Relaxed structures: Ba2SiS4

In Ba2SiS4, one Si atom in 4 was replaced by Al, Ge or Sb. All runs used one cell of 28 atoms, in which the atoms and the lattice relaxed.

Ba2SiS4 (Ama2), relaxed in r2SCAN+D3(BJ):
{"group": "Ama2", "cell": {"a": 10.071, "b": 10.554, "c": 7.378}, "sites": [["Ba", "4a", 0, 0, 0.9962], ["Ba", "4b", 0.25, 0.1797, 0.4443], ["S", "4b", 0.25, 0.0996, 0.8305], ["S", "4b", 0.25, 0.4167, 0.7434], ["S", "8c", 0.0753, 0.2934, 0.1217], ["Si", "4b", 0.25, 0.2803, 0.9595]]}

Al substituting for Si in Ba2SiS4 (Ama2), 1 in 4, relaxed in r2SCAN:
28
Lattice="0 -0.0447 7.4233 10.1411 0 0 0 10.6894 -0.0644" pbc="T T T"
S 0.77 3.086 0.764
S 4.3 3.086 0.764
S 5.854 7.565 0.963
S 9.358 7.565 0.963
S 7.606 0.901 1.744
S 2.535 9.842 1.723
S 7.606 4.285 2.384
S 2.535 6.306 2.447
Ba 2.535 1.983 3.178
Si 7.606 2.363 3.316
Ba 7.606 8.865 3.333
Al 2.535 8.353 3.418
Ba 5.097 5.382 3.675
Ba 10.115 5.382 3.675
S 5.849 2.215 4.517
S 9.363 2.215 4.517
S 0.68 8.412 4.72
S 4.391 8.412 4.72
S 2.535 4.419 5.449
S 7.606 6.192 5.577
S 2.535 1.031 6.019
S 7.606 9.546 6.235
Ba 7.606 3.312 6.949
Si 2.535 2.93 6.991
Ba 2.535 7.176 7.03
Si 7.606 7.629 7.172
Ba 0.074 10.591 7.297
Ba 4.996 10.591 7.297

Al substituting for Si in Ba2SiS4 (Ama2), 1 in 4, relaxed in PBEsol:
28
Lattice="0 -0.0452 7.3321 9.9919 0 0 0 10.506 -0.0653" pbc="T T T"
S 0.729 3.022 0.76
S 4.267 3.022 0.76
S 5.736 7.447 0.971
S 9.252 7.447 0.971
S 7.494 0.867 1.695
S 2.498 9.685 1.692
S 7.494 4.255 2.316
S 2.498 6.16 2.408
Ba 2.498 1.98 3.133
Si 7.494 2.338 3.263
Ba 7.494 8.698 3.293
Al 2.498 8.205 3.396
Ba 5.029 5.29 3.638
Ba 9.959 5.29 3.638
S 5.731 2.192 4.464
S 9.257 2.192 4.464
S 0.635 8.25 4.691
S 4.361 8.25 4.691
S 2.498 4.357 5.354
S 7.494 6.074 5.487
S 2.498 0.963 5.916
S 7.494 9.421 6.143
Ba 7.494 3.226 6.848
Si 2.498 2.864 6.895
Ba 2.498 7.059 6.951
Si 7.494 7.505 7.09
Ba 0.076 10.407 7.223
Ba 4.92 10.407 7.223

Al substituting for Si in Ba2SiS4 (Ama2), 1 in 4, relaxed in r2SCAN+D3(BJ):
28
Lattice="0 -0.0466 7.3895 10.0654 0 0 0 10.5841 -0.0673" pbc="T T T"
S 0.751 3.086 0.768
S 4.281 3.086 0.768
S 5.796 7.468 0.954
S 9.302 7.468 0.954
S 7.549 0.872 1.727
S 2.516 9.763 1.708
S 7.549 4.238 2.366
S 2.516 6.244 2.43
Ba 2.516 1.979 3.169
Si 7.549 2.323 3.302
Ba 7.549 8.762 3.314
Al 2.516 8.287 3.403
Ba 5.06 5.319 3.654
Ba 10.038 5.319 3.654
S 5.791 2.163 4.498
S 9.307 2.163 4.498
S 0.659 8.344 4.694
S 4.373 8.344 4.694
S 2.516 4.391 5.419
S 7.549 6.111 5.538
S 2.516 1.019 5.993
S 7.549 9.448 6.2
Ba 7.549 3.267 6.912
Si 2.516 2.914 6.966
Ba 2.516 7.119 6.998
Si 7.549 7.535 7.137
Ba 0.069 10.496 7.269
Ba 4.963 10.496 7.269

Ge substituting for Si in Ba2SiS4 (Ama2), 1 in 4, relaxed in r2SCAN:
28
Lattice="0 -0.0138 7.4261 10.1748 0 0 0 10.6694 -0.0198" pbc="T T T"
S 0.783 3.096 0.867
S 4.305 3.096 0.867
S 5.871 7.573 0.911
S 9.391 7.573 0.911
S 7.631 0.907 1.799
S 2.544 9.81 1.752
S 7.631 4.271 2.44
S 2.544 6.312 2.431
Ba 2.544 1.95 3.272
Ba 7.631 8.782 3.294
Si 7.631 2.358 3.388
Ge 2.544 8.311 3.414
Ba 5.107 5.33 3.687
Ba 10.156 5.33 3.687
S 5.873 2.225 4.593
S 9.389 2.225 4.593
S 0.712 8.416 4.67
S 4.375 8.416 4.67
S 2.544 4.418 5.511
S 7.631 6.225 5.544
S 2.544 1.046 6.13
S 7.631 9.585 6.171
Ba 7.631 3.403 6.999
Ba 2.544 7.216 7.018
Si 2.544 2.954 7.091
Si 7.631 7.679 7.133
Ba 0.003 -0.01 7.373
Ba 5.084 -0.01 7.373

Ge substituting for Si in Ba2SiS4 (Ama2), 1 in 4, relaxed in PBEsol:
28
Lattice="0 -0.0127 7.3417 10.0202 0 0 0 10.4971 -0.0184" pbc="T T T"
S 0.74 3.037 0.873
S 4.27 3.037 0.873
S 5.751 7.461 0.917
S 9.279 7.461 0.917
S 2.505 9.669 1.712
S 7.515 0.876 1.76
S 7.515 4.239 2.389
S 2.505 6.17 2.382
Ba 2.505 1.938 3.232
Ba 7.515 8.62 3.253
Si 7.515 2.329 3.35
Ge 2.505 8.168 3.379
Ba 5.029 5.244 3.657
Ba 10.002 5.244 3.657
S 5.753 2.2 4.556
S 9.277 2.2 4.556
S 0.667 8.27 4.637
S 4.343 8.27 4.637
S 2.505 4.363 5.431
S 7.515 6.11 5.463
S 2.505 0.993 6.039
S 7.515 9.466 6.079
Ba 7.515 3.328 6.915
Ba 2.505 7.121 6.937
Si 2.505 2.899 7.012
Si 7.515 7.564 7.053
Ba 0.003 -0.009 7.301
Ba 5.007 -0.009 7.301

Ge substituting for Si in Ba2SiS4 (Ama2), 1 in 4, relaxed in r2SCAN+D3(BJ):
28
Lattice="0 -0.013 7.3955 10.093 0 0 0 10.5673 -0.0187" pbc="T T T"
S 0.762 3.091 0.863
S 4.285 3.091 0.863
S 5.81 7.477 0.913
S 9.33 7.477 0.913
S 2.523 9.733 1.743
S 7.57 0.881 1.784
S 7.57 4.23 2.424
S 2.523 6.251 2.418
Ba 2.523 1.945 3.257
Ba 7.57 8.689 3.284
Si 7.57 2.322 3.375
Ge 2.523 8.243 3.406
Ba 5.066 5.28 3.675
Ba 10.073 5.28 3.675
S 5.811 2.179 4.573
S 9.328 2.179 4.573
S 0.691 8.358 4.654
S 4.356 8.358 4.654
S 2.523 4.394 5.482
S 7.57 6.149 5.518
S 2.523 1.037 6.099
S 7.57 9.493 6.145
Ba 7.57 3.357 6.968
Ba 2.523 7.158 6.991
Si 2.523 2.94 7.063
Si 7.57 7.592 7.11
Ba 0.004 -0.008 7.347
Ba 5.043 -0.008 7.347

Sb substituting for Si in Ba2SiS4 (Ama2), 1 in 4, spin-polarized, relaxed in r2SCAN:
28
Lattice="0 -0.1131 7.5246 10.2365 0 0 0 10.6804 -0.1633" pbc="T T T"
S 0.81 3.099 0.668
S 4.308 3.099 0.668
S 5.924 7.596 0.955
S 9.431 7.596 0.955
S 2.559 9.909 1.37
S 7.677 0.881 1.725
S 7.677 4.249 2.359
S 2.559 6.327 2.524
Ba 2.559 2.016 3.115
Si 7.677 2.332 3.303
Ba 7.677 8.89 3.286
Sb 2.559 8.506 3.554
Ba 5.197 5.301 3.718
Ba 10.158 5.301 3.718
S 5.922 2.166 4.51
S 9.433 2.166 4.51
S 0.552 8.217 4.943
S 4.566 8.217 4.943
S 2.559 4.331 5.425
S 7.677 6.085 5.678
S 2.559 0.943 5.961
S 7.677 9.437 6.231
Si 2.559 2.829 6.969
Ba 7.677 3.229 7.001
Ba 2.559 6.986 7.168
Si 7.677 7.56 7.256
Ba 0.038 -0.109 7.388
Ba 5.08 -0.109 7.388

Sb substituting for Si in Ba2SiS4 (Ama2), 1 in 4, spin-polarized, relaxed in PBEsol:
28
Lattice="0 -0.0993 7.4293 10.0831 0 0 0 10.4998 -0.1444" pbc="T T T"
S 0.767 3.03 0.677
S 4.275 3.03 0.677
S 5.803 7.478 0.97
S 9.322 7.478 0.97
S 2.521 9.766 1.376
S 7.562 0.849 1.689
S 7.562 4.223 2.302
S 2.521 6.171 2.479
Ba 2.521 2.019 3.079
Si 7.562 2.31 3.262
Ba 7.562 8.72 3.26
Sb 2.521 8.356 3.524
Ba 5.122 5.222 3.684
Ba 10.003 5.222 3.684
S 5.802 2.151 4.471
S 9.323 2.151 4.471
S 0.5 8.083 4.912
S 4.542 8.083 4.912
S 2.521 4.287 5.346
S 7.562 5.983 5.591
S 2.521 0.888 5.865
S 7.562 9.327 6.149
Si 2.521 2.777 6.884
Ba 7.562 3.159 6.907
Ba 2.521 6.904 7.083
Si 7.562 7.45 7.177
Ba 0.039 -0.097 7.309
Ba 5.003 -0.097 7.309

Sb substituting for Si in Ba2SiS4 (Ama2), 1 in 4, spin-polarized, relaxed in r2SCAN+D3(BJ):
28
Lattice="0 -0.1005 7.4891 10.163 0 0 0 10.5623 -0.1464" pbc="T T T"
S 0.793 3.108 0.668
S 4.289 3.108 0.668
S 5.868 7.486 0.97
S 9.377 7.486 0.97
S 2.541 9.812 1.375
S 7.622 0.85 1.713
S 7.622 4.201 2.344
S 2.541 6.279 2.527
Ba 2.541 2.006 3.102
Si 7.622 2.291 3.291
Ba 7.622 8.78 3.299
Sb 2.541 8.45 3.563
Ba 5.16 5.25 3.695
Ba 10.085 5.25 3.695
S 5.865 2.114 4.492
S 9.379 2.114 4.492
S 0.528 8.149 4.936
S 4.553 8.149 4.936
S 2.541 4.308 5.383
S 7.622 6.016 5.649
S 2.541 0.941 5.939
S 7.622 9.347 6.222
Si 2.541 2.828 6.939
Ba 7.622 3.19 6.966
Ba 2.541 6.909 7.146
Si 7.622 7.471 7.241
Ba 0.034 -0.088 7.361
Ba 5.047 -0.088 7.361
